Relaxed structures: IrSbS

Films of IrSbS with (100) faces were cut to different thicknesses. Each has the bulk's composition, and bare surfaces. Indices refer to the conventional cell of the ordered crystal (Pmn21). The in-plane lattice was held at the bulk's, and all atoms relaxed.

The (100) surface of IrSbS (Pmn21), 3.8 Å film, relaxed in LDA (VASP):
6
Lattice="4.8896 0 0 0 6.008 0 0 0 14.9187" pbc="T T F"
S 1.865 4.851 6.062
Sb 0.391 1.051 6.439
Ir 1.749 3.063 7.423
Ir 3.141 0.059 7.496
Sb 4.498 4.055 8.48
S 3.025 1.847 8.857

The (100) surface of IrSbS (Pmn21), 7.7 Å film, relaxed in LDA (VASP):
12
Lattice="4.8896 0 0 0 6.008 0 0 0 18.7561" pbc="T T F"
Sb 0.209 0.827 6.408
S 2.156 5.197 6.533
Ir 1.446 3.02 6.83
Ir 3.511 5.991 8.369
S 2.645 2.166 8.476
Sb 4.657 3.735 8.512
Sb 0.233 0.731 10.244
S 2.245 5.17 10.281
Ir 1.379 2.987 10.387
Ir 3.444 0.016 11.926
S 2.733 2.193 12.224
Sb 4.68 3.831 12.348

The (100) surface of IrSbS (Pmn21), 9.6 Å film, relaxed in LDA (VASP):
15
Lattice="4.8896 0 0 0 6.008 0 0 0 20.6749" pbc="T T F"
Sb 0.196 0.834 6.409
S 2.167 5.209 6.517
Ir 1.468 3.025 6.805
Ir 3.519 0.002 8.394
S 2.643 2.154 8.465
Sb 4.669 3.757 8.466
Sb 0.178 0.692 10.337
Ir 1.364 2.958 10.337
S 2.217 5.21 10.337
S 2.643 2.154 12.209
Sb 4.669 3.757 12.209
Ir 3.519 0.002 12.28
Ir 1.468 3.025 13.869
S 2.167 5.209 14.158
Sb 0.196 0.834 14.266
